Relaxed structures from a DFT study of interstitial Cl in C (Fd-3m)

They can include metastable forms and reference structures, such as a clean host or a free molecule. Learned potentials proposed many of the starting structures, and made any amorphous part.

A periodic cell (C128Cl, charge +1), relaxed in r2SCAN with forces of up to 0.14 eV/Å left:
129
Lattice="7.1195 -7.1195 0 7.1195 0 7.1195 0 -7.1195 7.1195" pbc="T T T"
Cl 6.685 -7.104 0.434
C 4.899 -3.992 1.337
C 3.123 -2.221 1.331
C 1.504 -0.387 1.425
C 6.735 -5.578 1.504
C 7.581 -8.422 2.217
C 4.005 -4.892 2.223
C 2.222 -3.109 2.217
C 5.772 -6.644 2.305
C 6.686 -7.548 3.131
C 4.885 -5.769 3.144
C 3.11 -4.005 3.106
C 6.688 -3.968 3.149
C 1.334 -2.217 3.107
C 4.892 -2.234 3.093
C 3.142 -0.437 3.132
C 8.495 -5.757 3.161
C 7.564 -10.23 4.001
C 9.341 -8.45 3.998
C 5.791 -8.449 4.009
C 4.001 -6.672 4.016
C 7.58 -6.662 4.019
C 2.221 -4.896 4.001
C 5.788 -4.889 4.014
C 3.997 -3.121 3.991
C 6.669 -2.282 4.832
C 4.83 -0.465 4.806
C 6.681 -9.34 4.895
C 4.903 -7.56 4.899
C 8.461 -7.56 4.896
C 3.116 -5.786 4.894
C 6.684 -5.78 4.901
C 10.247 -5.782 4.903
C 1.331 -4.007 4.891
C 4.888 -4.021 4.881
C 8.466 -3.995 4.908
C 3.093 -2.235 4.875
C 7.567 -12.017 5.8
C 5.795 -10.229 5.787
C 9.337 -10.236 5.779
C 11.083 -8.475 5.752
C 4.016 -8.448 5.788
C 7.569 -8.45 5.783
C 2.238 -6.668 5.793
C 5.792 -6.671 5.786
C 9.347 -6.671 5.785
C 4.006 -4.899 5.782
C 7.572 -4.893 5.787
C 5.765 -3.157 5.757
C 6.449 -0.745 6.278
C 4.804 -2.322 6.628
C 6.689 -11.111 6.682
C 4.906 -9.34 6.676
C 8.458 -9.339 6.672
C 3.134 -7.554 6.676
C 6.683 -7.561 6.674
C 10.227 -7.571 6.664
C 4.905 -5.782 6.673
C 8.462 -5.782 6.676
C 12.025 -5.808 6.663
C 1.447 -5.689 6.681
C 3.128 -3.993 6.674
C 6.676 -4.013 6.666
C 10.245 -4.002 6.68
C 8.447 -2.215 6.678
C 12.745 -8.654 7.504
C 5.811 -11.975 7.584
C 9.414 -11.948 7.574
C 11.095 -10.262 7.557
C 4.011 -10.228 7.565
C 7.578 -10.219 7.57
C 9.343 -8.452 7.562
C 2.25 -8.43 7.569
C 5.793 -8.449 7.564
C 4.025 -6.665 7.568
C 7.57 -6.671 7.563
C 11.112 -6.683 7.56
C 5.791 -4.895 7.562
C 9.349 -4.892 7.564
C 7.563 -3.121 7.556
C 7.971 -13.492 7.796
C 8.459 -4.003 8.449
C 6.662 -2.255 8.43
C 8.49 -11.076 8.477
C 6.683 -9.337 8.453
C 10.231 -9.343 8.456
C 4.907 -7.561 8.453
C 8.459 -7.561 8.452
C 11.941 -7.589 8.47
C 3.167 -5.758 8.473
C 6.682 -5.782 8.451
C 10.237 -5.782 8.452
C 4.902 -4.005 8.453
C 5.791 -10.227 9.343
C 12.905 -10.238 9.346
C 4.011 -8.451 9.339
C 7.571 -8.45 9.341
C 5.792 -6.67 9.34
C 9.346 -6.672 9.342
C 7.568 -4.892 9.341
C 9.437 -13.767 9.416
C 11.151 -11.998 9.355
C 7.616 -11.912 9.443
C 9.362 -10.21 9.358
C 11.102 -8.461 9.36
C 10.254 -11.11 10.247
C 8.463 -9.332 10.239
C 12.022 -9.34 10.238
C 6.678 -7.567 10.22
C 10.23 -7.559 10.243
C 4.907 -5.78 10.233
C 8.458 -5.784 10.228
C 6.681 -4.003 10.233
C 11.112 -13.795 11.104
C 12.913 -12.01 11.123
C 7.57 -10.238 11.118
C 11.137 -10.227 11.135
C 5.77 -8.474 11.078
C 9.35 -8.446 11.13
C 7.569 -6.677 11.112
C 9.368 -11.996 11.153
C 12.028 -11.123 12.022
C 10.245 -9.336 12.023
C 8.453 -7.563 12.007
C 6.678 -5.803 11.997
C 12.818 -13.848 12.743
C 7.564 -8.544 12.802
C 11.136 -12.015 12.911
C 9.354 -10.224 12.916

A periodic cell (C280Cl, charge -1), relaxed in r2SCAN:
281
Lattice="0 -7.1195 10.6792 -7.1195 -10.6792 0 10.6792 0 -7.1195" pbc="T T T"
C 4.012 -10.246 -6.683
C 9.353 -1.342 -6.673
C 3.115 -9.356 -5.786
C 4.892 -7.578 -5.775
C 6.665 -5.789 -5.78
C 8.449 -4.01 -5.783
C 8.456 -0.447 -5.783
C 2.22 -10.233 -4.896
C 4.011 -8.499 -4.888
C 5.781 -6.685 -4.884
C 7.56 -4.899 -4.893
C 5.78 -3.119 -4.895
C 9.343 -3.123 -4.901
C 7.559 -1.337 -4.896
C 3.131 -11.177 -4.058
C 4.996 -9.435 -4.127
C 1.242 -9.336 -4.06
C 3.095 -7.611 -3.96
C 6.685 -7.566 -4
C 4.891 -5.798 -3.989
C 6.671 -4.007 -4.005
C 4.883 -2.233 -4.008
C 8.452 -2.226 -4.007
C 6.645 -0.455 -4.014
C 4.245 -10.51 -3.392
C 1.996 -8.41 -3.161
C 2.218 -12.015 -3.115
C 0.387 -10.25 -3.133
C 5.818 -8.46 -3.105
C 4.009 -6.685 -3.069
C 7.577 -6.665 -3.11
C 0.387 -6.639 -3.113
C 2.22 -4.903 -3.112
C 5.789 -4.895 -3.108
C 3.999 -3.124 -3.117
C 7.561 -3.118 -3.117
C 5.765 -1.347 -3.121
C 4.997 -11.243 -2.315
C 3.118 -12.899 -2.238
C 1.242 -11.178 -2.218
C -2.237 -11.131 -2.231
C -0.48 -9.345 -2.231
C 2.465 -9.342 -2.223
Cl 3.927 -9.342 -2.224
C 1.238 -7.512 -2.236
C -0.479 -5.765 -2.229
C 3.109 -5.789 -2.214
C 6.717 -5.744 -2.211
C 1.331 -4.011 -2.229
C 4.887 -4.014 -2.222
C 8.468 -3.99 -2.225
C 3.111 -2.233 -2.231
C 6.645 -2.249 -2.226
C 4.998 -7.441 -2.132
C 4.013 -12.001 -1.38
C 2.234 -13.782 -1.341
C 0.392 -12.052 -1.342
C 1.996 -10.278 -1.29
C -1.35 -10.239 -1.342
C 5.817 -10.223 -1.34
C -3.123 -8.453 -1.339
C 0.384 -8.441 -1.323
C 7.582 -8.442 -1.324
C -1.359 -6.666 -1.334
C 2.214 -6.678 -1.339
C 5.863 -6.592 -1.303
C 0.436 -4.899 -1.341
C 4.005 -4.895 -1.325
C 7.593 -4.868 -1.331
C 2.224 -3.125 -1.343
C 5.772 -3.128 -1.336
C 4.001 -1.343 -1.344
C 4.245 -8.177 -1.056
C 1.331 -12.899 -0.452
C 4.894 -12.888 -0.46
C -4 -11.132 -0.46
C 3.096 -11.075 -0.49
C -2.227 -9.347 -0.457
C -0.447 -4.015 -0.454
C 1.338 -2.24 -0.459
C 3.121 -14.672 -0.447
C -0.47 -11.134 -0.441
C 1.239 -9.353 -0.391
C -4.013 -7.562 -0.448
C -0.476 -7.557 -0.44
C 3.129 -7.513 -0.391
C 6.719 -7.533 -0.414
C -2.24 -5.781 -0.444
C 1.329 -5.79 -0.449
C 8.474 -5.769 -0.438
C 4.915 -5.748 -0.415
C 3.114 -4.009 -0.445
C 6.684 -3.994 -0.44
C 4.889 -2.232 -0.448
C 4.996 -9.251 -0.319
C 0.454 -13.787 0.447
C 4.008 -13.78 0.437
C -1.341 -12.02 0.443
C 2.227 -11.994 0.43
C 5.781 -11.999 0.437
C -3.097 -10.239 0.421
C 4.01 -10.187 0.44
C -4.89 -8.46 0.44
C -1.352 -8.452 0.45
C 2.215 -8.456 0.448
C -3.125 -6.675 0.447
C 0.436 -6.676 0.444
C -1.341 -4.898 0.443
C 2.223 -4.899 0.443
C 9.357 -4.883 0.447
C 0.444 -3.135 0.426
C 4.007 -3.12 0.443
C 2.232 -1.353 0.421
C 0.39 -10.23 0.483
C 5.86 -8.422 0.53
C 7.594 -6.657 0.462
C 4.006 -6.623 0.499
C 5.797 -4.874 0.462
C 1.343 -14.677 1.337
C -3.999 -12.916 1.324
C -0.438 -12.9 1.334
C 3.115 -12.89 1.326
C -5.765 -11.154 1.295
C -2.219 -11.131 1.328
C 1.326 -11.115 1.336
C 4.891 -11.106 1.327
C -3.968 -9.356 1.295
C 3.111 -9.331 1.338
C -2.231 -7.564 1.337
C 1.329 -7.564 1.336
C 8.473 -7.557 1.348
C -0.45 -5.787 1.333
C 6.687 -5.773 1.348
C 10.242 -5.779 1.337
C 1.336 -4.017 1.322
C 4.902 -3.995 1.345
C -0.437 -2.256 1.309
C -0.475 -9.345 1.357
C 6.712 -9.329 1.377
C 4.913 -7.536 1.376
C 3.118 -5.76 1.36
C -4.82 -10.264 2.143
C 4.009 -15.57 2.224
C -1.324 -13.79 2.227
C 2.23 -13.786 2.224
C -6.671 -12.068 2.171
C -3.093 -12.029 2.212
C 0.449 -12.011 2.227
C 4.004 -12.005 2.22
C -1.345 -10.234 2.235
C 2.222 -10.229 2.226
C 5.789 -10.226 2.233
C -3.109 -8.457 2.22
C 0.437 -8.453 2.23
C 4.006 -8.443 2.236
C -1.336 -6.674 2.225
C 2.222 -6.67 2.229
C 5.794 -6.66 2.247
C 9.357 -6.672 2.23
C 0.444 -4.899 2.22
C 4.005 -4.883 2.237
C 7.575 -4.889 2.231
C 2.231 -3.136 2.209
C 7.59 -8.451 2.25
C 1.341 -16.463 3.118
C -0.44 -14.683 3.115
C 3.117 -14.682 3.116
C -5.766 -12.941 3.086
C -2.209 -12.911 3.113
C 1.337 -12.902 3.116
C 4.89 -12.902 3.115
C -3.964 -11.151 3.088
C -0.444 -11.124 3.117
C 3.112 -11.122 3.115
C 6.669 -11.123 3.119
C -2.225 -9.346 3.119
C 1.332 -9.342 3.117
C 4.893 -9.341 3.12
C 8.466 -9.343 3.126
C -0.446 -7.562 3.118
C 3.11 -7.56 3.119
C 6.683 -7.561 3.127
C -2.221 -5.782 3.116
C 1.332 -5.785 3.115
C 4.892 -5.776 3.12
C -0.443 -4.008 3.109
C 3.122 -4.007 3.118
C -1.341 -15.577 3.998
C 2.227 -15.576 4.007
C -3.093 -13.811 4.005
C 0.449 -13.793 4.005
C 4.004 -13.799 4.011
C -4.82 -12.094 3.975
C -1.328 -12.016 4.006
C 2.225 -12.017 4.008
C 5.779 -12.016 4.008
C -3.103 -10.24 4.002
C 0.445 -10.234 4.006
C 4.002 -10.236 4.007
C 7.564 -10.236 4.008
C -1.333 -8.452 4.008
C 2.222 -8.454 4.007
C 5.783 -8.454 4.009
C 0.444 -6.672 4.007
C 3.999 -6.672 4.006
C 7.566 -6.675 4.007
C -1.33 -4.891 4.003
C 2.224 -4.896 4.003
C 0.45 -3.121 3.992
C -0.47 -16.465 4.874
C -2.221 -14.692 4.891
C 1.327 -14.69 4.894
C -3.966 -12.938 4.885
C -0.444 -12.905 4.896
C 3.111 -12.915 4.905
C -2.217 -11.125 4.894
C 1.333 -11.126 4.895
C 4.889 -11.13 4.899
C -3.98 -9.341 4.899
C -0.443 -9.342 4.896
C 3.109 -9.347 4.895
C 6.672 -9.347 4.896
C -2.215 -7.557 4.9
C 1.333 -7.563 4.895
C 4.884 -7.566 4.892
C -0.441 -5.779 4.896
C 3.11 -5.784 4.894
C 1.337 -4.004 4.891
C 0.392 -15.579 5.747
C -3.121 -15.575 5.782
C -4.889 -13.795 5.778
C -1.346 -13.791 5.782
C 2.224 -13.811 5.8
C -3.107 -12.016 5.782
C 0.443 -12.014 5.785
C 4.002 -12.025 5.793
C -1.332 -10.231 5.786
C 2.222 -10.239 5.785
C 0.446 -8.454 5.786
C 3.997 -8.459 5.782
C -1.326 -6.667 5.788
C 2.221 -6.674 5.784
C 5.765 -6.679 5.775
C 0.448 -4.889 5.783
C -2.24 -16.465 6.67
C -4.01 -14.682 6.673
C -0.474 -14.676 6.665
C -2.231 -12.898 6.673
C 1.322 -12.906 6.679
C -3.995 -11.116 6.674
C -0.448 -11.121 6.675
C 3.109 -11.133 6.677
C -2.216 -9.337 6.681
C 1.333 -9.347 6.674
C -0.439 -7.561 6.677
C 3.108 -7.568 6.672
C 1.335 -5.781 6.673
C -3.125 -17.357 7.56
C -4.897 -15.571 7.563
C -1.358 -15.571 7.558
C -3.125 -13.787 7.561
C -1.351 -12 7.566
C -3.108 -10.223 7.574
C 0.444 -10.237 7.564
C -1.326 -8.45 7.569
C 2.222 -8.459 7.562
C 0.449 -6.672 7.565
C -4.01 -16.464 8.451
C -5.786 -14.676 8.45
C -2.242 -14.679 8.451
C -4.014 -12.895 8.451
C -2.231 -11.114 8.456
C -0.442 -9.345 8.454
C 1.336 -7.567 8.451
C -4.894 -17.357 9.338
C -4.899 -13.788 9.342
C -3.123 -12.008 9.345
C -1.334 -10.235 9.346
C 0.449 -8.46 9.34
C -5.782 -16.466 10.229
C -0.438 -7.569 10.232

A periodic cell (C280Cl, charge +1), relaxed in r2SCAN:
281
Lattice="0 -7.1195 10.6792 -7.1195 -10.6792 0 10.6792 0 -7.1195" pbc="T T T"
Cl 3.134 -10.675 -6.695
C 9.169 -1.544 -6.742
C 4.931 -7.509 -5.754
C 6.684 -5.77 -5.777
C 8.441 -4.015 -5.788
C 8.37 -0.478 -5.773
C 3.177 -9.134 -5.608
C 5.806 -6.642 -4.875
C 7.566 -4.89 -4.888
C 5.77 -3.119 -4.891
C 9.335 -3.123 -4.895
C 7.528 -1.352 -4.883
C 2.211 -10.201 -4.811
C 4.054 -8.34 -4.782
C 3.12 -11.108 -3.985
C 1.321 -9.326 -3.969
C 4.932 -9.312 -3.951
C 6.69 -7.548 -3.99
C 4.899 -5.762 -3.989
C 6.673 -3.997 -4.001
C 4.887 -2.223 -4
C 8.449 -2.224 -4.004
C 6.659 -0.446 -3.995
C 3.125 -7.504 -3.943
C 2.224 -12.011 -3.11
C 0.434 -10.232 -3.1
C 4.017 -10.219 -3.095
C 2.226 -8.433 -3.088
C 5.803 -8.435 -3.085
C 0.445 -6.676 -3.114
C 7.571 -6.664 -3.107
C 4.005 -6.634 -3.079
C 2.224 -4.889 -3.107
C 5.786 -4.879 -3.107
C 4.001 -3.109 -3.108
C 7.564 -3.11 -3.111
C 5.777 -1.333 -3.107
C 3.114 -12.902 -2.224
C -2.226 -11.121 -2.219
C 1.332 -11.122 -2.219
C 4.898 -11.122 -2.217
C -0.449 -9.342 -2.216
C 3.114 -9.335 -2.212
C 1.333 -7.555 -2.211
C 4.891 -7.547 -2.211
C -0.447 -5.792 -2.23
C 3.115 -5.761 -2.202
C 6.672 -5.775 -2.222
C 1.33 -4.008 -2.228
C 4.894 -3.993 -2.216
C 8.453 -4 -2.224
C 3.112 -2.218 -2.22
C 6.673 -2.22 -2.22
C 2.224 -13.793 -1.334
C 0.445 -12.014 -1.33
C 4.003 -12.015 -1.333
C -1.334 -10.231 -1.328
C 2.223 -10.232 -1.33
C 5.783 -10.235 -1.331
C 0.444 -8.451 -1.327
C 7.559 -8.456 -1.342
C -3.103 -8.447 -1.331
C 4 -8.448 -1.327
C -1.332 -6.676 -1.335
C 2.222 -6.664 -1.324
C 5.771 -6.666 -1.339
C 0.443 -4.901 -1.34
C 4.001 -4.877 -1.321
C 7.562 -4.889 -1.337
C 2.221 -3.108 -1.331
C 5.785 -3.108 -1.328
C 4.008 -1.329 -1.33
C 6.644 -7.566 -0.47
C 8.443 -5.787 -0.457
C -0.453 -4.016 -0.459
C 3.113 -14.686 -0.447
C 1.335 -12.906 -0.442
C 4.89 -12.91 -0.446
C -3.987 -11.112 -0.44
C -0.442 -11.122 -0.441
C 3.11 -11.127 -0.444
C -2.214 -9.336 -0.439
C 1.334 -9.342 -0.441
C 4.883 -9.347 -0.447
C -0.442 -7.561 -0.441
C 3.11 -7.559 -0.439
C -3.961 -7.523 -0.437
C -2.216 -5.778 -0.447
C 1.333 -5.779 -0.44
C 4.888 -5.777 -0.441
C 3.112 -3.992 -0.436
C 6.673 -4.003 -0.441
C 1.318 -2.218 -0.446
C 4.897 -2.218 -0.439
C 0.447 -13.797 0.448
C 4.002 -13.8 0.447
C 2.223 -12.018 0.447
C 5.777 -12.022 0.441
C 0.447 -10.234 0.448
C 3.995 -10.239 0.443
C 2.222 -8.452 0.448
C 5.762 -8.461 0.432
C 0.447 -6.67 0.448
C 3.998 -6.67 0.447
C 7.515 -6.685 0.397
C -1.334 -4.894 0.442
C 2.223 -4.887 0.449
C 5.779 -4.891 0.447
C 9.342 -4.899 0.439
C 0.437 -3.122 0.434
C -1.329 -12.012 0.45
C -3.093 -10.221 0.457
C -4.808 -8.373 0.463
C -1.325 -8.448 0.451
C -3.089 -6.65 0.451
C 4.007 -3.107 0.451
C 2.249 -1.307 0.454
C -6.264 -9.927 0.685
C 8.364 -7.595 1.231
C 1.337 -14.693 1.337
C -3.997 -12.896 1.34
C -0.441 -12.907 1.338
C 3.111 -12.91 1.336
C -2.212 -11.12 1.343
C 1.335 -11.126 1.336
C 4.881 -11.134 1.33
C 6.638 -9.365 1.312
C -0.438 -9.341 1.339
C 3.109 -9.346 1.334
C 1.335 -7.562 1.337
C 4.881 -7.567 1.33
C -2.204 -7.548 1.343
C -0.441 -5.779 1.336
C 3.111 -5.78 1.337
C 6.662 -5.792 1.325
C 10.227 -5.811 1.313
C 1.333 -3.999 1.334
C 4.894 -4.002 1.338
C -0.469 -2.259 1.309
C -5.611 -11.061 1.438
C -3.947 -9.31 1.364
C 9.241 -6.738 2.053
C 4.006 -15.581 2.244
C -1.331 -13.799 2.227
C 2.226 -13.799 2.227
C -6.659 -11.981 2.225
C -3.098 -12.009 2.237
C 0.449 -12.018 2.226
C 3.997 -12.02 2.224
C 5.76 -10.251 2.216
C -1.323 -10.231 2.231
C 2.222 -10.236 2.224
C 0.449 -8.452 2.227
C 3.995 -8.457 2.222
C 7.508 -8.488 2.185
C -3.081 -8.432 2.243
C -1.324 -6.665 2.23
C 2.223 -6.672 2.225
C 5.771 -6.68 2.217
C 0.446 -4.889 2.224
C 4.002 -4.892 2.225
C 7.563 -4.907 2.222
C 2.224 -3.105 2.223
C -4.789 -10.203 2.314
C 1.332 -16.497 3.1
C -0.443 -14.694 3.114
C 3.122 -14.677 3.125
C -5.783 -12.894 3.115
C -2.217 -12.909 3.117
C 1.337 -12.908 3.116
C 4.888 -12.909 3.117
C 6.636 -11.159 3.108
C -0.439 -11.128 3.116
C 3.11 -11.128 3.113
C 8.34 -9.459 3.063
C 4.88 -9.352 3.109
C -2.204 -9.338 3.127
C 1.336 -9.345 3.114
C -0.437 -7.56 3.117
C 3.111 -7.565 3.113
C 6.651 -7.58 3.099
C -2.22 -5.778 3.12
C 1.335 -5.78 3.114
C 4.889 -5.787 3.112
C -0.446 -4.002 3.115
C 3.113 -4.002 3.114
C -3.953 -11.114 3.163
C -1.338 -15.58 4.003
C 2.248 -15.539 4.029
C -3.115 -13.796 4.004
C 0.446 -13.8 4.003
C 4.012 -13.783 4.017
C -4.884 -12.009 4.015
C -1.329 -12.02 4.004
C 2.225 -12.016 4.005
C 5.767 -12.027 4.006
C 7.502 -10.292 3.992
C -3.084 -10.232 4.031
C 0.448 -10.237 4.003
C 3.997 -10.238 4.004
C -1.324 -8.451 4.008
C 2.224 -8.455 4.003
C 5.768 -8.465 3.999
C 0.448 -6.671 4.004
C 4 -6.676 4.003
C 7.542 -6.692 3.998
C -1.333 -4.89 4.007
C 2.223 -4.892 4.003
C 0.444 -3.109 4.003
C -0.451 -16.468 4.893
C -2.227 -14.69 4.892
C 1.334 -14.674 4.906
C -4.005 -12.909 4.897
C -0.444 -12.916 4.888
C 3.114 -12.897 4.903
C -2.212 -11.132 4.901
C 1.335 -11.129 4.891
C 4.884 -11.127 4.897
C 6.646 -9.364 4.891
C -3.996 -9.341 4.906
C -0.441 -9.349 4.891
C 3.112 -9.345 4.892
C -2.223 -7.563 4.894
C 1.336 -7.565 4.891
C 4.888 -7.567 4.892
C -0.445 -5.784 4.893
C 3.112 -5.785 4.892
C 1.333 -4.004 4.893
C -3.117 -15.578 5.783
C 0.443 -15.574 5.789
C -4.897 -13.798 5.785
C -1.337 -13.803 5.779
C 2.228 -13.779 5.802
C -3.114 -12.023 5.784
C 0.444 -12.028 5.772
C 4.002 -12.007 5.793
C -1.33 -10.25 5.775
C 2.225 -10.236 5.78
C 0.447 -8.461 5.776
C 4.001 -8.456 5.784
C -1.337 -6.675 5.778
C 2.224 -6.677 5.781
C 5.778 -6.678 5.785
C 0.443 -4.896 5.783
C -2.236 -9.365 6.648
C -2.227 -16.465 6.674
C -4.009 -14.69 6.673
C -0.447 -14.686 6.674
C -2.229 -12.92 6.668
C 1.333 -12.899 6.679
C -0.446 -11.153 6.651
C -4.012 -11.135 6.669
C 3.111 -11.119 6.68
C 1.334 -9.353 6.664
C -0.452 -7.576 6.656
C 3.114 -7.565 6.672
C 1.335 -5.788 6.669
C -1.342 -12.037 7.549
C -3.129 -10.251 7.549
C 0.439 -10.277 7.522
C -1.36 -8.488 7.511
C 0.443 -6.684 7.548
C -3.113 -17.354 7.565
C -4.897 -15.58 7.566
C -1.335 -15.576 7.565
C -3.119 -13.804 7.562
C 2.226 -8.455 7.559
C -4.013 -12.914 8.448
C -2.242 -11.158 8.43
C -0.46 -9.426 8.37
C 1.328 -7.569 8.44
C -3.998 -16.463 8.454
C -5.788 -14.691 8.457
C -2.221 -14.686 8.453
C 0.435 -8.557 9.227
C -4.893 -13.794 9.347
C -3.128 -12.032 9.336
C -1.365 -10.29 9.305
C -4.879 -17.347 9.353
C -0.686 -7.874 9.828
C -5.665 -16.359 10.246
